Crystal record: Ba2TlVO6 (Fm-3m)

Ba2TlVO6 was derived from Ba2TlTaO6 (Fm-3m) by replacing Ta by V.

How was it computed?
The geometry is from HSE06 (VASP, 520 eV cutoff) under symmetry constraints. Values from r2SCAN (VASP) and the machine-learned potential SevenNet-l3i5 follow a separate relaxation.

Computing times, on virtual CPUs of a shared Intel Xeon server
Method | k-points | One run
HSE06 (VASP) | 3×3×3 | 5.9 min on 6 CPUs
r2SCAN (VASP) | 6×6×6 | 3.7 min on 1 CPU
SCAN (VASP) | 6×6×6 | 2.2 min on 2 CPUs
SCAN+rVV10 (VASP) | 6×6×6 | 3 min on 2 CPUs
PBE0 (VASP) | 3×3×3 | 2.4 min on 16 CPUs
SevenNet-l3i5 | n/a | under 1 s on 1 CPU
One run is the wall time to compute the 10-atom cell from scratch, at fixed geometry with those k-points, plus any analysis of its bands, orbitals and charges, which differs between methods. Semilocal runs correct the energies, forces and stresses of HSE06 (VASP) and PBE0 (VASP) for a coarse k-mesh, and a single run's time leaves them out.

A machine-learned potential finds that this structure, once disturbed, distorts and gains at least 61 meV per atom. Spin-orbit coupling is left out of the properties listed below, though the crystal holds Tl. The HSE06 k-mesh is coarse, which can put its gap about 0.05 eV off.

Where are the atoms?
The crystal is cubic (Fm-3m). Its primitive cell in POSCAR format:
Ba2TlVO6
1.0
0 4.1016 4.1016
4.1016 0 4.1016
4.1016 4.1016 0
O Ba V Tl
6 2 1 1
Direct
0.7285 0.2715 0.2715
0.2715 0.7285 0.7285
0.2715 0.7285 0.2715
0.7285 0.2715 0.7285
0.2715 0.2715 0.7285
0.7285 0.7285 0.2715
0.25 0.25 0.25
0.75 0.75 0.75
0.5 0.5 0.5
0 0 0

What does the calculation predict?
Method | Band gap (eV) | Formation energy (eV/atom) | Volume per atom (Å³) | Bulk modulus (GPa)
HSE06 | 2.60 | −2.238 | 13.80 | n/a
r2SCAN | 1.69 | −2.448 | 14.00 | n/a
SevenNet-l3i5 | n/a | n/a | 14.63 | 116

In HSE06 the gap is indirect. PBE0 typically makes a semiconductor's gap 0.5 eV too wide. The hybrid PBE0 in the program VASP disagrees on the band gap, giving 3.51 eV.

What is known of its stability?
At 0 K, HSE06 finds no imaginary vibration at the zone centre, though PBEsol in the program VASP finds it unstable, with imaginary vibration at the zone centre (down to 66i cm⁻¹).